Magnetic moments of Ca2CoReO6 (P21/c)

The starting structure is that of Ca2MnReO6 (P21/c), with Mn replaced by Co.

Method
VASP relaxed the atoms and the lattice in PBE+U, with PBE PAW potentials (O, Ca_pv, Co, Re), a 520 eV cutoff, Gaussian smearing of 0.05 eV, U = 3.32 eV on Co d and 5×4×3 k-points along the computed cell's own vectors. r2SCAN was run once at that geometry, with no U, from the same starting spins. The spins are collinear and spin–orbit coupling is left out, so no moment has an orbital part. An atom's moment is the part within a sphere round it, so the atoms' moments needn't add up to the cell's. In a test, such moments on V to Ni lay typically 0.2 to 0.4 μB from measured ordered moments. In a test, a search of spin orders like the one below ended with antiparallel spins for three in four known antiferromagnets, and with parallel ones for seven in eight ferromagnets.

Computing times, on virtual CPUs of a shared Intel Xeon server
Method | k-points | Work | Runs | Total CPU time
PBE+U (VASP) | 5×4×3 | 1 cell of 20 atoms, relaxed | 13 | 15 h
r2SCAN (VASP) | 5×4×3 | 1 cell of 20 atoms, fixed geometry | 1 | 2.2 h
A total includes any relaxation, mostly from another method's geometry, and further runs for band edges, spin states, other properties or references, whose cells and meshes can differ.

In a metal, r2SCAN tends to overstate moments. The PBE+U formation energy is against the pure elements, each relaxed by the same method but with no U on Co. It includes the fitted corrections of Wang et al. (2021) that the Materials Project uses: −0.687 eV for each O and −1.638 eV for each Co. In a test on known compounds, such values lay typically 0.05 eV per atom from measured enthalpies, and over 0.18 in one case of ten. It doesn't show whether the crystal is stable against other compounds.

Results
Net spin moment of the 20-atom cell: PBE+U gives 4.00 μB, r2SCAN gives 4.00 μB
Formation energy: PBE+U gives −2.516 eV/atom
Volume: PBE+U gives 11.83 Å³ per atom

In PBE+U the state given has antiparallel spins that don't cancel, and no gap or one of under 0.1 eV. Its spins started with sizes of 4 μB on Co and 1 μB on Re. The crystal was first relaxed from a start with parallel spins, and two other patterns of signs were then tried at that geometry. The first state is the one given. The nearest other had antiparallel spins that cancel, and lay 176 meV per atom of Co or Re above it. An order that wasn't tried may lie lower. The relaxation kept the symmetry of the atoms and their starting spins. Any distortions of under 0.02 Å were then averaged out.

Structure
The crystal is monoclinic (P21/c). Its 20-atom cell in POSCAR format:
Ca2CoReO6
1.0
5.4064 0 -0.0181
0 5.6444 0
-5.3481 0 7.7716
O Ca Co Re
12 4 2 2
Direct
0.2423 0.2142 0.5544
0.2423 0.2858 0.0544
0.7577 0.7858 0.4456
0.7577 0.7142 0.9456
0.335 0.6943 0.5461
0.335 0.8057 0.0461
0.665 0.3057 0.4539
0.665 0.1943 0.9539
0.1418 0.5327 0.7387
0.1418 0.9673 0.2387
0.8582 0.4673 0.2613
0.8582 0.0327 0.7613
0.2693 0.9415 0.7523
0.2693 0.5585 0.2523
0.7307 0.0585 0.2477
0.7307 0.4415 0.7477
0.5 0.5 0
0.5 0 0.5
0 0.5 0.5
0 0 0

Spin moments in μB, in the same order of atoms:
PBE+U: 0.01 0.01 0.01 0.01 0.01 0.01 0.01 0.01 0.01 0.01 0.01 0.01 −0.01 −0.01 −0.01 −0.01 2.66 2.66 −0.66 −0.66
r2SCAN: 0.03 0.03 0.03 0.03 0.02 0.02 0.02 0.02 0.03 0.03 0.03 0.03 −0.01 −0.01 −0.01 −0.01 2.52 2.52 −0.62 −0.62